CdHgZn2Se2Te2 (Pm)

CdHgZn2Se2Te2 was built from HgZnSeTe (R3m; itself made from HgTe by substitution) by making a 1 + 1 superlattice of Hg and Cd (11-20) planes (on the ordered crystal's own axes).

Method
The geometry is from PBEsol (420 eV cutoff) under symmetry constraints. Single-point runs followed with the hybrid HSE06 and r2SCAN. Values from the machine-learned potential PET-OMat-S follow a separate relaxation.

Computing times, on virtual CPUs of a shared Intel Xeon (Granite Rapids) server
Method | k-points | One run
PBEsol | 6×4×4 | 3.3 min on 1 CPU
r2SCAN | 6×4×4 | 3.8 min on 1 CPU
HSE06 | 3×2×2 | 4.2 min on 1 CPU
PET-OMat-S | n/a | under 1 s on 1 CPU
One run is the wall time to compute the 8-atom cell from scratch, at fixed geometry with those k-points, plus any analysis of its bands, orbitals and charges, which differs between methods.

Spin-orbit coupling is left out of the properties listed below, though the crystal holds Hg and Te.

Properties
Property | Method and value
Band gap (eV) | PBEsol gives 0.12, HSE06 gives 1.10, r2SCAN gives 0.61
Formation energy (eV/atom) | PBEsol gives −0.412, PET-OMat-S gives −0.460
Volume per atom (Å³) | PBEsol gives 28.11, PET-OMat-S gives 29.89
Bulk modulus (GPa) | PET-OMat-S gives 42
Harmonic-mean electron mass (m_e) | r2SCAN gives 0.067
Harmonic-mean hole mass (m_e) | r2SCAN gives 0.17

The PBEsol gap is so narrow that the bands may be crossed or inverted.

Stability
At 0 K, PET-OMat-S finds no imaginary vibration in a supercell of 16 atoms.

Structure
The crystal is monoclinic (Pm). Its primitive cell in POSCAR format:
CdHgZn2Se2Te2
1.0
0 0 4.3075
7.4339 0.008 0
-2.4884 7.0195 0
Zn Se Te Cd Hg
2 2 2 1 1
Direct
0 0.5117 0.501
0.5 0.512 0.0064
0 0.8586 0.6197
0.5 0.8589 0.1196
0 0.3849 0.1276
0.5 0.3931 0.6311
0 0.9845 0.9949
0.5 0.9964 0.4996

Zn has 1 Se at 2.43 and 3 Te at 2.62 to 2.64 Å; Cd has 3 Se at 2.64 and 1 Te at 2.81 Å; Hg has 3 Se at 2.66 to 2.67 and 1 Te at 2.78 Å.